Relaxed structures: C3NH5Br

In a sheet of C3NH5Br, one Br atom in 4 was replaced by Cl or I. All runs used one cell of 40 atoms, in which the atoms and the in-plane lattice relaxed.

A sheet of C3NH5Br, relaxed in r2SCAN:
40
Lattice="9.0082 0.3305 0 -3.8011 10.409 0 0 0 16.8429" pbc="T T F"
Br 4.458 1.677 6.479
Br 2.558 6.881 6.479
H 7.654 1.498 6.704
H 5.753 6.703 6.704
H 0.95 1.957 7.234
H -0.951 7.162 7.234
H 4.542 3.717 7.265
H 3.962 5.325 7.271
H 2.641 8.922 7.265
H 2.061 10.529 7.271
C 8.253 0.994 7.452
C 6.353 6.198 7.452
C 0.526 1.107 7.752
N 4.513 4.619 7.806
C -1.375 6.311 7.752
N 2.612 9.823 7.806
C 5.844 5.098 8.126
C 3.943 10.303 8.126
H 3.148 1.132 8.17
H 1.248 6.336 8.17
C 1.264 0.437 8.717
H 3.96 4.403 8.673
C -0.637 5.641 8.717
H 2.059 9.608 8.673
N 2.595 0.916 9.037
N 0.695 6.121 9.037
C 6.582 4.428 9.091
C 4.681 9.633 9.091
C -1.146 4.541 9.391
C -3.046 9.746 9.391
H 3.146 0.21 9.572
H 2.566 1.818 9.578
H 6.158 3.578 9.609
H 1.246 5.415 9.572
H 0.665 7.022 9.578
H 4.257 8.782 9.609
H -0.546 4.037 10.138
H -2.447 9.241 10.138
Br 2.649 3.858 10.364
Br 0.749 9.063 10.364

A sheet of C3NH5Br, relaxed in PBEsol:
40
Lattice="8.9235 0.3734 0 -3.7133 10.3422 0 0 0 16.8429" pbc="T T F"
Br 4.436 1.703 6.475
Br 2.579 6.875 6.475
H 7.516 1.554 6.737
H 5.659 6.725 6.737
H 0.91 1.993 7.235
H -0.946 7.164 7.235
H 4.499 3.688 7.286
H 3.905 5.324 7.295
H 2.643 8.859 7.286
H 2.048 10.495 7.295
C 8.144 1.04 7.472
C 6.287 6.211 7.472
C 0.503 1.122 7.756
N 4.471 4.608 7.835
C -1.354 6.293 7.756
N 2.615 9.779 7.835
H 3.153 1.161 8.123
C 5.797 5.094 8.139
H 1.297 6.332 8.123
C 3.941 10.265 8.139
C 1.27 0.451 8.703
H 3.914 4.383 8.72
C -0.587 5.622 8.703
H 2.057 9.555 8.72
N 2.596 0.937 9.008
N 0.739 6.108 9.008
C 6.564 4.423 9.087
C 4.708 9.594 9.087
C -1.077 4.504 9.371
C -2.933 9.675 9.371
H 3.162 0.221 9.548
H 1.306 5.392 9.548
H 2.568 1.856 9.557
H 6.156 3.552 9.608
H 0.711 7.027 9.557
H 4.3 8.723 9.608
H -0.449 3.991 10.106
H -2.306 9.162 10.106
Br 2.631 3.841 10.368
Br 0.774 9.012 10.368

A sheet of C3NH5Br, relaxed in r2SCAN+D3(BJ)-ATM:
40
Lattice="8.9265 0.3204 0 -3.7725 10.2509 0 0 0 16.8429" pbc="T T F"
Br 4.382 1.64 6.434
Br 2.496 6.765 6.434
H 7.574 1.505 6.713
H 5.688 6.631 6.713
H 0.957 1.961 7.246
H -0.929 7.086 7.246
H 4.469 3.644 7.259
H 3.894 5.251 7.268
H 2.582 8.77 7.259
H 2.008 10.377 7.268
C 8.173 0.994 7.457
C 6.287 6.12 7.457
C 0.529 1.109 7.759
N 4.443 4.544 7.804
C -1.357 6.235 7.759
N 2.557 9.67 7.804
C 5.776 5.016 8.123
C 3.889 10.141 8.123
H 3.145 1.116 8.168
H 1.259 6.241 8.168
C 1.265 0.43 8.719
H 3.895 4.33 8.675
C -0.622 5.555 8.719
H 2.009 9.456 8.675
N 2.597 0.902 9.039
N 0.711 6.027 9.039
C 6.511 4.337 9.084
C 4.625 9.462 9.084
C -1.133 4.452 9.386
C -3.019 9.577 9.386
H 3.146 0.195 9.574
H 2.572 1.802 9.584
H 6.083 3.485 9.597
H 1.26 5.32 9.574
H 0.685 6.927 9.584
H 4.197 8.61 9.597
H -0.534 3.941 10.13
H -2.42 9.066 10.13
Br 2.658 3.806 10.409
Br 0.772 8.932 10.409

I substituting for Br in a sheet of C3NH5Br, 1 in 4, relaxed in r2SCAN:
40
Lattice="9.0331 0.2468 0 -3.9209 10.674 0 0 0 16.8429" pbc="T T F"
Br 4.502 1.691 6.549
Br 2.532 7.021 6.523
H 7.688 1.432 6.727
H 5.708 6.793 6.693
H 4.509 3.777 7.244
H 3.924 5.391 7.239
H -1.027 7.342 7.24
H 2.54 9.107 7.246
H 0.967 1.942 7.267
H 1.971 10.724 7.256
C 6.31 6.28 7.433
C 8.285 0.906 7.461
C -1.447 6.481 7.744
C 0.537 1.084 7.769
N 4.476 4.686 7.771
N 2.511 10.008 7.785
C 5.808 5.167 8.091
C 3.847 10.47 8.113
H 3.158 1.105 8.195
H 1.192 6.484 8.183
H 3.935 4.48 8.646
C 1.27 0.39 8.72
C -0.709 5.805 8.706
H 1.953 9.794 8.651
N 0.615 6.293 9.041
N 2.604 0.853 9.052
C 6.546 4.49 9.051
C 4.58 9.775 9.064
C -1.212 4.693 9.363
C -3.169 9.955 9.372
H 3.157 0.126 9.558
H 2.576 1.725 9.636
H 6.125 3.631 9.557
H 1.148 5.607 9.613
H 0.574 7.21 9.557
H 4.15 8.917 9.565
H -0.614 4.184 10.109
H -2.573 9.431 10.109
Br 0.636 9.245 10.323
I 2.66 3.925 10.636

I substituting for Br in a sheet of C3NH5Br, 1 in 4, relaxed in PBEsol:
40
Lattice="8.9588 0.34 0 -3.7739 10.5076 0 0 0 16.8429" pbc="T T F"
Br 4.468 1.72 6.523
Br 2.585 6.967 6.506
H 5.649 6.803 6.731
H 7.549 1.528 6.755
H -1 7.294 7.24
H 0.913 1.982 7.261
H 4.508 3.735 7.279
H 3.908 5.376 7.277
H 2.609 8.985 7.272
H 2.02 10.627 7.283
C 8.177 0.999 7.479
C 6.284 6.285 7.457
C -1.397 6.411 7.747
C 0.504 1.103 7.767
N 4.481 4.663 7.813
N 2.581 9.904 7.819
H 3.155 1.149 8.139
C 5.808 5.154 8.11
H 1.274 6.438 8.127
C 3.91 10.38 8.128
C 1.269 0.413 8.702
H 3.941 4.45 8.71
C -0.625 5.739 8.689
H 2.019 9.682 8.703
N 2.597 0.888 9.014
N 0.694 6.238 9.004
C 6.581 4.48 9.05
C 4.676 9.69 9.063
C -1.102 4.607 9.342
C -2.998 9.795 9.352
H 3.17 0.155 9.528
H 0.654 7.172 9.53
H 2.574 1.778 9.606
H 6.181 3.6 9.561
H 1.247 5.546 9.584
H 4.266 8.812 9.569
H -0.469 4.094 10.073
H -2.372 9.268 10.079
Br 0.732 9.141 10.339
I 2.681 3.899 10.644
